Relaxed structures: CuTe2Cl

In a sheet of CuTe2Cl, every Cl atom was replaced by Br or I. Each began in the structure of CuTe2Cl, and the atoms and the in-plane lattice relaxed within its symmetry.

A sheet of CuTe2Br, relaxed in PBEsol (GPAW) (doubtful):
8
Lattice="5.1358 0 0 0 8.1027 0 0 0 15.8605" pbc="T T F"
Br 2.008 1.393 6.401
Te 4.114 4.172 6.778
Te 5.038 6.717 6.778
Cu 3.292 0.002 7.93
Cu 0.724 2.783 7.93
Te 2.471 4.172 9.082
Te 1.546 6.717 9.082
Br 4.576 1.393 9.46

A sheet of CuTe2I, relaxed in PBEsol (GPAW):
8
Lattice="5.2103 0 0 0 8.3223 0 0 0 15.9272" pbc="T T F"
I 2.038 1.431 6.278
Te 4.18 4.311 6.829
Te 5.105 6.873 6.829
Cu 0.735 2.918 7.964
Cu 3.34 8.266 7.964
Te 2.5 4.311 9.098
Te 1.575 6.873 9.098
I 4.643 1.431 9.649

A sheet of CuTe2Br, held on the lattice of CuTe2Cl, relaxed in PBEsol (GPAW):
8
Lattice="5.0665 0 0 0 7.9603 0 0 0 15.7828" pbc="T T F"
Br 1.981 1.368 6.313
Te 4.034 4.082 6.723
Te 4.995 6.615 6.723
Cu 3.248 0.021 7.891
Cu 0.715 2.716 7.891
Te 2.462 4.082 9.059
Te 1.501 6.615 9.059
Br 4.515 1.368 9.47
